Computed properties of NiIr2Si2 (P-3m1)

NiIr2Si2 was derived from RuIr2Si2 (P-3m1) by replacing Ru by Ni.

Method
PBEsol: plane-wave DFT (our DFT code), gave the structure
HSE06: hybrid DFT (our DFT code), relaxed for itself
PET-OMat-S: machine-learned potential, relaxed for itself

Computing times, on virtual CPUs of a shared AMD EPYC server
Method | k-points | One run
PBEsol (our DFT code) | 10×10×7 | 15 s on 1 CPU
r2SCAN (our DFT code) | 10×10×7 | 18 s on 1 CPU
TM (VASP) | 10×10×7 | not given
HSE06 (our DFT code) | 8×8×6 | 42 s on 2 CPUs
RPA@r2SCAN (VASP) | n/a | not given
PET-OMat-S | n/a | under 1 s on 1 CPU
PBEsol+DMFT (w2dynamics) | 16×16×10 | not given
One run is the wall time to compute the 5-atom cell from scratch, at fixed geometry with those k-points, plus any analysis of its bands, orbitals and charges, which differs between methods. The RPA's time for a cell covers about twenty starts of its program, on the primitive cell and several k-meshes, which count as one run. DMFT's k-points and times are for primitive cells, which can have fewer atoms, and one run covers its bands and all the iterations of its loop.

PBEsol: This metal's shear constants change too much with the k-mesh or smearing to give. The properties listed below are for a state with no moment on Ni. HSE06 tends to make a metal's bands too wide and its moments too large, so a GGA is often nearer to measurement. The density of states is a broadened average over interpolated bands, and can be 20% or more from the value at the Fermi level itself.

Structure
data_NiIr2Si2
_symmetry_space_group_name_H-M 'P-3m1'
_symmetry_Int_Tables_number 164
_cell_length_a 3.924
_cell_length_b 3.924
_cell_length_c 4.994
_cell_angle_alpha 90
_cell_angle_beta 90
_cell_angle_gamma 120
loop_
_atom_site_label
_atom_site_fract_x
_atom_site_fract_y
_atom_site_fract_z
Si1 0.6667 0.3333 0.1828
Ni1 0 0 0
Ir1 0.3333 0.6667 0.318

Properties
Property | PBEsol | HSE06 | PET-OMat-S
Formation energy (eV/atom) | −0.586 | −0.664 | −0.567
Volume per atom (Å³) | 13.32 | 13.29 | 13.75
Bulk modulus (GPa) | 232 | n/a | 216
Density of states at E_F (states/eV per atom) | 0.55 | 0.42 | n/a
Highest phonon at Γ (cm⁻¹) | 383 | 381 | 377

It has no band gap in PBEsol, and the states at the Fermi level are mainly Ir d and Ni d. It has none in HSE06 either. Dynamical mean-field theory (PBEsol+DMFT in w2dynamics; U = 8.5 eV and J = 0.93 eV on Ni d) describes the paramagnet at 600 K. Such results depend on U and J. The paramagnet is a Fermi liquid. It has a mass enhancement of 1.1 and no large unscreened d moment.

Stability
At 0 K, PBEsol finds no imaginary vibration at the zone centre. The RPA's numerical error is about 5 meV per atom in a crystal with a clear gap and 15 in one without, or at times three times that, so it doesn't resolve smaller differences. Its formation energies count from magnetic elements whose own energies can be 0.1 to 0.2 eV per atom off. In RPA@r2SCAN (VASP), at the PBEsol geometry and so with some strain energy, this crystal's formation energy from the elements is −0.464 eV/atom.